Relaxed structures: Cd3Hg3S5Te

One point defect at a time was put into Cd3Hg3S5Te: S vacancy (site 1 of 3); S vacancy (site 3 of 3); Te-on-S antisite (site 3 of 3). The perfect cell has 36 atoms. Its lattice was held, and the atoms relaxed.

Cd3Hg3S5Te (Cm), relaxed in PBEsol:
{"group": "Cm", "cell": {"a": 7.289, "b": 12.635, "c": 6.879, "beta": 90.05}, "sites": [["Cd", "2a", 0.0016, 0, 0.464], ["Cd", "4b", 0.3203, 0.32, 0.0102], ["Hg", "2a", 0.3531, 0, 0.0073], ["Hg", "4b", 0.0014, 0.3332, 0.5063], ["S", "2a", 0.3413, 0, 0.3786], ["S", "4b", 0.0008, 0.3326, 0.8773], ["S", "4b", 0.3317, 0.3302, 0.3766], ["Te", "2a", 0.4958, 0.5, 0.8712]]}

A neutral S vacancy (site 1 of 3) in Cd3Hg3S5Te (Cm), 36-atom cell, relaxed in PBEsol:
35
Lattice="-3.6416 -6.3176 -6.8774 -3.6416 6.3176 -6.8774 7.2925 0 -6.8824" pbc="T T T"
Cd -0.015 0.02 -17.303
Te 0.283 0.036 -14.521
Hg 3.061 -1.002 -13.885
Cd -1.26 -2.144 -13.804
Hg -4.785 0.069 -13.808
Cd -1.343 2.222 -13.698
Cd 2.394 3.927 -13.665
Cd 2.408 -3.84 -13.598
S 2.509 -0.005 -11.26
S -1.199 -2.119 -11.221
S -4.853 0.114 -11.198
S -1.26 2.144 -11.158
S 2.437 -4.113 -11.079
S 2.437 4.192 -11.136
Hg -3.671 -2.027 -10.928
Cd 0.065 0.032 -10.595
Hg 3.587 2.051 -10.265
Hg 0.012 4.197 -10.304
Hg 0.016 -4.194 -10.238
Hg 3.607 -1.962 -10.121
Hg -3.614 2.179 -10.107
Te -0.023 -0.031 -7.773
S -0.095 -4.062 -7.682
S 3.712 2.168 -7.704
S -0.018 4.234 -7.715
S 3.659 -2.115 -7.612
S -3.72 1.867 -7.627
Cd -1.363 2.248 -6.889
Hg 2.605 0.06 -6.787
Cd -1.567 -2.152 -6.748
S -1.258 2.142 -4.321
S -1.272 -2.133 -4.224
S 2.472 0.027 -4.232
Cd -0.006 0.01 -3.655
Te -0.147 0.077 -0.842

A neutral S vacancy (site 3 of 3) in Cd3Hg3S5Te (Cm), 36-atom cell, relaxed in PBEsol:
35
Lattice="-3.6416 -6.3176 -6.8774 -3.6416 6.3176 -6.8774 7.2925 0 -6.8824" pbc="T T T"
Cd 0.015 0.011 -17.313
Te -0.114 -0.173 -14.435
Hg 2.609 -0.073 -13.864
Cd -1.362 2.252 -13.777
Cd 2.371 -4.046 -13.666
Hg -4.733 0.07 -13.63
Cd 2.327 4.029 -13.639
Cd -1.401 -2.449 -13.213
S 2.661 0.07 -11.229
S -1.259 2.336 -11.211
S 2.237 -4.186 -11.127
S -4.725 -0.17 -11.089
S 2.424 4.184 -11.112
Hg -0.475 -3.791 -10.557
Hg -2.99 -2.359 -10.556
Cd 0.376 0.629 -10.5
Hg 3.575 -2.182 -10.334
Hg -3.683 2.005 -10.318
Hg 3.788 2.206 -10.158
Hg 0.043 4.39 -10.135
S -0.031 -4.22 -7.911
S -3.617 -2.179 -7.918
Te -0.056 -0.057 -7.853
S 3.66 -2.155 -7.763
S -3.664 2.111 -7.749
S 3.613 2.124 -7.602
S 0.038 4.2 -7.587
Cd -1.358 -2.379 -6.85
Hg 2.545 -0.085 -6.834
Cd -1.335 2.219 -6.826
S -1.275 -2.218 -4.338
S 2.434 0.03 -4.289
S -1.178 2.115 -4.304
Cd -0.042 -0.086 -3.694
Te -0.04 -0.03 -0.879

A neutral Te-on-S antisite (site 3 of 3) in Cd3Hg3S5Te (Cm), 36-atom cell, relaxed in PBEsol:
36
Lattice="-3.6416 -6.3176 -6.8774 -3.6416 6.3176 -6.8774 7.2925 0 -6.8824" pbc="T T T"
Cd 0.016 -0.006 -17.496
Te -0.015 0.032 -14.709
Cd -1.312 -2.292 -13.962
Cd 2.31 -4.068 -13.662
Hg -4.703 -0.06 -13.667
Hg 2.538 0.014 -13.679
Cd -1.284 2.264 -13.667
Cd 2.345 4.056 -13.71
S 2.44 -4.187 -11.159
Te -1.206 -2.116 -11.208
S -1.247 2.181 -11.158
S 2.419 4.167 -11.185
S -4.817 0.011 -11.137
S 2.539 -0.005 -11.142
Cd 0.13 0.195 -10.466
Hg 3.697 2.107 -10.357
Hg -0.005 4.241 -10.355
Hg 3.675 -2.138 -10.257
Hg -3.655 2.111 -10.251
Hg 0.086 -4.312 -10.159
Hg -3.753 -2.096 -10.156
S 3.681 2.073 -7.807
S -0.039 4.19 -7.805
S 3.648 -2.116 -7.714
Te -0.029 -0.007 -7.695
S -3.642 2.107 -7.708
S 0.017 -4.246 -7.638
S -3.675 -2.118 -7.635
Cd -1.322 -2.304 -6.807
Hg 2.591 0.019 -6.83
Cd -1.309 2.281 -6.809
S -1.223 -2.142 -4.284
S 2.483 0.009 -4.287
S -1.214 2.146 -4.299
Cd 0.012 0.001 -3.684
Te -0.017 0.009 -0.885
